Relaxed structures: TaNb2N3

One point defect at a time was put into TaNb2N3: Nb vacancy; Ta vacancy; C interstitial. The perfect cell has 24 atoms. Its lattice was held, and the atoms relaxed.

A neutral Nb vacancy in TaNb2N3 (P-6m2), 24-atom cell, relaxed in PBEsol (Quantum ESPRESSO):
{"group": "P3m1", "cell": {"a": 5.86, "c": 8.584}, "sites": [["N", "1b", "1/3", "2/3", 0.004], ["N", "1b", "1/3", "2/3", 0.3307], ["N", "1b", "1/3", "2/3", 0.6656], ["N", "3d", 0.3301, 0.1651, 0.6656], ["N", "3d", 0.3502, 0.1751, 0.3379], ["N", "3d", 0.3504, 0.1752, 0.9964], ["Nb", "1a", 0, 0, 0.8466], ["Nb", "3d", 0.5015, 0.0029, 0.8337], ["Nb", "3d", 0.505, 0.0101, 0.1663], ["Ta", "1a", 0, 0, 0.4865], ["Ta", "3d", 0.5011, 0.0023, 0.5001]]}

A neutral C interstitial in TaNb2N3 (P-6m2), 24-atom cell, relaxed in PBEsol (Quantum ESPRESSO):
25
Lattice="5.8604 0 0 -2.9302 5.0752 0 0 0 8.5839" pbc="T T T"
N 0.027 1.713 0.029
N 2.95 1.694 0.009
N -1.443 4.24 0.018
N 1.472 4.222 0.027
Nb 1.493 0.859 1.426
Nb 4.41 0.858 1.428
Nb 0.013 3.389 1.427
Nb 2.949 3.38 1.428
N 0.029 1.717 2.843
N 1.468 4.219 2.847
N 2.946 1.696 2.864
N -1.438 4.239 2.855
Ta 4.473 0.807 4.235
Ta 2.923 3.444 4.249
Ta 1.469 0.845 4.276
Ta -0.01 3.379 4.29
C 3.141 1.116 5.727
N -0.024 1.654 5.705
N 2.394 2.175 5.726
N -1.503 4.217 5.71
N 1.483 4.258 5.703
Nb 1.476 0.844 7.165
Nb 4.477 0.801 7.211
Nb -0.004 3.382 7.157
Nb 2.92 3.446 7.201
